Computed properties of BaSrS2O8 (P-3m1)

The starting structure is a calculated one from the Alexandria database (agm004874435).

Method
Our DFT code relaxed the cell in r2SCAN, with our DFT code's soft PAW datasets, plane waves to 500 eV, Gaussian smearing of 0.02 eV. That geometry also served for EV93 (VASP). A copy was also relaxed with PBEsol (our DFT code) and the machine-learned potential SevenNet-l3i5+D3(BJ).

Computing times, on virtual CPUs of a shared AMD EPYC server
Method | k-points | One run
r2SCAN (our DFT code) | 5×5×3 | 27 s on 1 CPU
r2SCAN (VASP) | 5×5×3 | not given
PBEsol (our DFT code) | 5×5×3 | 16 s on 1 CPU
EV93 (VASP) | 5×5×3 | not given
mBJ (VASP) | 5×5×3 | not given
RS-DDH (VASP) | 3×3×2 | not given
HSE06 (VASP) | 3×3×2 | not given
SevenNet-l3i5+D3(BJ) | n/a | under 1 s on 1 CPU
One run is the wall time to compute the 12-atom cell from scratch, at fixed geometry with those k-points, plus any analysis of its bands, orbitals and charges, which differs between methods. One run of RS-DDH (VASP) leaves out the run for its permittivity.

The formation energy's elemental references include the S8 molecule. EV93 is Engel and Vosko's GGA, whose exchange was fitted to atoms' potentials and not to energies.

Structure
The crystal is trigonal (P-3m1). Its primitive cell in extended XYZ format, in Å:
12
Lattice="2.7053 4.6857 0 -5.4106 0 0 0 0 8.032" pbc="T T T"
O 0 3.124 0.28
O -2.705 1.562 7.752
O -1.208 3.821 2.253
O -1.497 0.864 5.779
O 0 1.729 2.253
O -2.705 2.957 5.779
O 1.208 3.821 2.253
O -3.913 0.864 5.779
S 0 3.124 1.754
S -2.705 1.562 6.278
Sr 0 0 4.016
Ba 0 0 0

Sr has 6 O at 2.47 Å; S has 4 O at 1.47 to 1.48 Å.

Stability
At 0 K, PBEsol finds a vibration that is very soft or unstable.

Properties
Property | Method and value
Formation energy (eV/atom) | r2SCAN gives −2.384, PBEsol gives −2.300, SevenNet-l3i5+D3(BJ) gives −2.288
Bulk modulus (GPa) | PBEsol gives 52, SevenNet-l3i5+D3(BJ) gives 50
Long-wavelength refractive index | EV93 gives 1.54
Shear modulus (GPa) | PBEsol gives 20, SevenNet-l3i5+D3(BJ) gives 19